Relaxed structures: InS

Sheets with different numbers of (0001) layers were taken from layered InS, stacked as in the bulk. Each sheet stands free in vacuum, and its atoms and in-plane lattice relaxed.

A sheet of InS (P63/mmc), 1 layer, relaxed in PBE+D3(BJ) (GPAW):
4
Lattice="3.8595 0 0 -1.9298 3.3425 0 0 0 18.1638" pbc="T T F"
S 0 2.228 6.487
In 1.93 1.114 7.687
In 1.93 1.114 10.477
S 0 2.228 11.676

A sheet of InS (P63/mmc), 2 layers, relaxed in PBE+D3(BJ) (GPAW):
8
Lattice="3.863 0 0 -1.9315 3.3454 0 0 0 26.2569" pbc="T T F"
S 0 2.23 6.486
In 1.931 1.115 7.683
In 1.931 1.115 10.472
S 0 2.23 11.661
S 1.931 1.115 14.596
In 0 2.23 15.785
In 0 2.23 18.574
S 1.931 1.115 19.771

A sheet of InS (P63/mmc), 3 layers, relaxed in PBE+D3(BJ) (GPAW):
12
Lattice="3.8649 0 0 -1.9325 3.3471 0 0 0 34.3501" pbc="T T F"
S 0 2.231 6.502
In 1.932 1.116 7.698
In 1.932 1.116 10.486
S 0 2.231 11.674
S 1.932 1.116 14.595
In 0 2.231 15.782
In 0 2.231 18.568
S 1.932 1.116 19.755
S 0 2.231 22.676
In 1.932 1.116 23.864
In 1.932 1.116 26.653
S 0 2.231 27.848

A sheet of InS (P63/mmc), 4 layers, relaxed in PBE+D3(BJ) (GPAW):
16
Lattice="3.8662 0 0 -1.9331 3.3482 0 0 0 42.4432" pbc="T T F"
S 0 2.232 6.53
In 1.933 1.116 7.724
In 1.933 1.116 10.513
S 0 2.232 11.7
S 1.933 1.116 14.614
In 0 2.232 15.8
In 0 2.232 18.585
S 1.933 1.116 19.771
S 0 2.232 22.672
In 1.933 1.116 23.858
In 1.933 1.116 26.643
S 0 2.232 27.829
S 1.933 1.116 30.744
In 0 2.232 31.93
In 0 2.232 34.719
S 1.933 1.116 35.914
